Relaxed structures: CaRuCuSi2

The outermost plane of Ca on both faces of a (100) film of CaRuCuSi2 was replaced by Mg, Sr or La. The film has 20 atoms in its cell. They relaxed, at the in-plane lattice that an earlier step gave it.

A (100) film of CaRuCuSi2, about 8 Å thick, relaxed in PBEsol (our DFT code):
20
Lattice="3.9805 0 0 0 10.1036 0 0 0 18.9662" pbc="T T F"
Si 1.99 1.352 6.305
Si 1.99 8.936 6.437
Ca 1.99 4.766 6.477
Cu 0 7.818 6.667
Ru 0 2.421 6.766
Ca 0 0.075 8.436
Si 0 6.23 8.39
Ru 1.99 7.553 8.373
Cu 1.99 2.513 8.624
Si 0 3.801 8.627
Cu 0 7.565 10.342
Si 1.99 8.852 10.339
Ca 1.99 5.127 10.53
Si 1.99 1.178 10.576
Ru 0 2.501 10.593
Ru 1.99 7.473 12.2
Cu 1.99 2.766 12.299
Si 0 3.885 12.53
Ca 0 9.818 12.489
Si 0 6.404 12.661

A (100) film of CaRuCuSi2, about 8 Å thick, relaxed in r2SCAN (VASP):
20
Lattice="3.9805 0 0 0 10.1036 0 0 0 18.9662" pbc="T T F"
Si 1.99 1.356 6.24
Ca 1.99 4.779 6.408
Si 1.99 8.924 6.387
Cu 0 7.803 6.623
Ru 0 2.422 6.723
Ca 0 0.076 8.417
Si 0 6.236 8.38
Ru 1.99 7.569 8.356
Cu 1.99 2.513 8.613
Si 0 3.789 8.607
Cu 0 7.565 10.353
Si 1.99 8.841 10.359
Ca 1.99 5.128 10.549
Si 1.99 1.184 10.587
Ru 0 2.517 10.61
Ru 1.99 7.474 12.243
Cu 1.99 2.751 12.343
Si 0 3.872 12.579
Ca 0 9.831 12.558
Si 0 6.407 12.726

A (100) film of CaRuCuSi2, about 8 Å thick, with Mg for the outermost Ca, relaxed in PBEsol (our DFT code):
20
Lattice="3.9805 0 0 0 10.1036 0 0 0 19.3566" pbc="T T F"
Si 1.99 1.402 6.628
Si 1.99 9.001 6.661
Cu 0 7.876 6.828
Ru 0 2.559 6.966
Mg 1.99 4.702 7.092
Si 0 6.163 8.531
Ru 1.99 7.439 8.462
Ca 0 0.095 8.62
Cu 1.99 2.486 8.874
Si 0 3.742 8.945
Si 1.99 8.794 10.412
Cu 0 7.537 10.483
Ca 1.99 5.147 10.736
Si 1.99 1.111 10.825
Ru 0 2.387 10.895
Mg 0 9.753 12.264
Ru 1.99 7.611 12.39
Cu 1.99 2.825 12.529
Si 0 3.95 12.696
Si 0 6.454 12.729

A (100) film of CaRuCuSi2, about 8 Å thick, with Mg for the outermost Ca, relaxed in r2SCAN (VASP):
20
Lattice="3.9805 0 0 0 10.1036 0 0 0 19.3566" pbc="T T F"
Si 1.99 1.399 6.573
Si 1.99 8.987 6.607
Cu 0 7.856 6.778
Ru 0 2.56 6.916
Mg 1.99 4.721 7.098
Si 0 6.174 8.527
Ru 1.99 7.461 8.453
Ca 0 0.088 8.598
Cu 1.99 2.484 8.848
Si 0 3.736 8.91
Si 1.99 8.788 10.447
Cu 0 7.536 10.509
Si 1.99 1.122 10.83
Ca 1.99 5.14 10.758
Ru 0 2.409 10.903
Mg 0 9.773 12.259
Ru 1.99 7.611 12.441
Cu 1.99 2.805 12.579
Si 0 3.935 12.749
Si 0 6.45 12.784

A (100) film of CaRuCuSi2, about 8 Å thick, with Sr for the outermost Ca, relaxed in PBEsol (our DFT code):
20
Lattice="3.9805 0 0 0 10.1036 0 0 0 19.3566" pbc="T T F"
Sr 1.99 4.813 6.42
Si 1.99 1.324 6.468
Si 1.99 8.898 6.621
Cu 0 7.794 6.874
Ru 0 2.389 6.964
Ca 0 0.063 8.628
Si 0 6.254 8.612
Ru 1.99 7.58 8.614
Cu 1.99 2.525 8.791
Si 0 3.825 8.789
Cu 0 7.577 10.566
Si 1.99 8.876 10.567
Si 1.99 1.202 10.744
Ru 0 2.529 10.743
Ca 1.99 5.115 10.728
Ru 1.99 7.44 12.393
Cu 1.99 2.743 12.482
Si 0 3.847 12.736
Si 0 6.376 12.889
Sr 0 9.865 12.936

A (100) film of CaRuCuSi2, about 8 Å thick, with Sr for the outermost Ca, relaxed in r2SCAN (VASP):
20
Lattice="3.9805 0 0 0 10.1036 0 0 0 19.3566" pbc="T T F"
Sr 1.99 4.831 6.347
Si 1.99 1.328 6.407
Si 1.99 8.887 6.578
Cu 0 7.782 6.836
Ru 0 2.391 6.92
Ca 0 0.067 8.612
Si 0 6.256 8.601
Ru 1.99 7.59 8.595
Cu 1.99 2.524 8.783
Si 0 3.81 8.774
Cu 0 7.575 10.574
Si 1.99 8.862 10.582
Ca 1.99 5.119 10.745
Si 1.99 1.204 10.755
Ru 0 2.539 10.761
Ru 1.99 7.443 12.436
Cu 1.99 2.73 12.52
Si 0 3.836 12.779
Si 0 6.38 12.95
Sr 0 9.883 13.01

A (100) film of CaRuCuSi2, about 8 Å thick, with La for the outermost Ca, relaxed in PBEsol (our DFT code):
20
Lattice="3.9805 0 0 0 10.1036 0 0 0 19.3566" pbc="T T F"
Si 1.99 1.384 6.451
La 1.99 4.565 6.581
Si 1.99 8.985 6.608
Cu 0 7.865 6.818
Ru 0 2.471 6.956
Si 0 6.233 8.505
Ru 1.99 7.57 8.512
Ca 0 0.105 8.641
Cu 1.99 2.499 8.871
Si 0 3.787 8.874
Cu 0 7.551 10.485
Si 1.99 8.839 10.482
Ca 1.99 5.157 10.716
Ru 0 2.518 10.845
Si 1.99 1.181 10.851
Ru 1.99 7.523 12.401
Cu 1.99 2.813 12.539
Si 0 3.934 12.748
La 0 9.617 12.776
Si 0 6.436 12.905

A (100) film of CaRuCuSi2, about 8 Å thick, with La for the outermost Ca, relaxed in r2SCAN (VASP):
20
Lattice="3.9805 0 0 0 10.1036 0 0 0 19.3566" pbc="T T F"
Si 1.99 1.382 6.386
La 1.99 4.56 6.497
Si 1.99 8.974 6.57
Cu 0 7.849 6.781
Ru 0 2.463 6.915
Si 0 6.247 8.503
Ru 1.99 7.591 8.508
Ca 0 0.105 8.63
Si 0 3.787 8.846
Cu 1.99 2.51 8.86
Cu 0 7.561 10.496
Si 1.99 8.839 10.511
Ca 1.99 5.157 10.726
Ru 0 2.539 10.849
Si 1.99 1.195 10.853
Ru 1.99 7.515 12.442
Cu 1.99 2.797 12.575
Si 0 3.922 12.786
La 0 9.612 12.86
Si 0 6.434 12.971
